Relaxed structures: AlB3N4

In AlB3N4, every Al atom was replaced by Sc or In. Each began in the structure of AlB3N4, and the atoms and the lattice relaxed within its symmetry.

ScB3N4 (P-6m2), unstable to distortion according to a learned potential, relaxed in PBE+D3(BJ) (GPAW):
{"group": "P-6m2", "cell": {"a": 2.849, "c": 12.01}, "sites": [["B", "1a", 0, 0, 0], ["B", "2g", 0, 0, 0.2443], ["N", "1e", "2/3", "1/3", 0], ["N", "1f", "2/3", "1/3", 0.5], ["N", "2h", "1/3", "2/3", 0.2489], ["Sc", "1b", 0, 0, 0.5]]}

InB3N4 (P-6m2), unstable to distortion according to a learned potential, relaxed in PBE+D3(BJ) (GPAW) (doubtful):
{"group": "P-6m2", "cell": {"a": 2.946, "c": 12.869}, "sites": [["B", "1a", 0, 0, 0], ["B", "2g", 0, 0, 0.241], ["In", "1b", 0, 0, 0.5], ["N", "1e", "2/3", "1/3", 0], ["N", "1f", "2/3", "1/3", 0.5], ["N", "2h", "1/3", "2/3", 0.2432]]}

ScB3N4 (P-6m2), held on the lattice of AlB3N4, relaxed in PBE+D3(BJ) (GPAW) (doubtful):
{"group": "P-6m2", "cell": {"a": 2.71, "c": 13.41}, "sites": [["B", "1a", 0, 0, 0], ["B", "2g", 0, 0, 0.2439], ["N", "1e", "2/3", "1/3", 0], ["N", "1f", "2/3", "1/3", 0.5], ["N", "2h", "1/3", "2/3", 0.2449], ["Sc", "1b", 0, 0, 0.5]]}
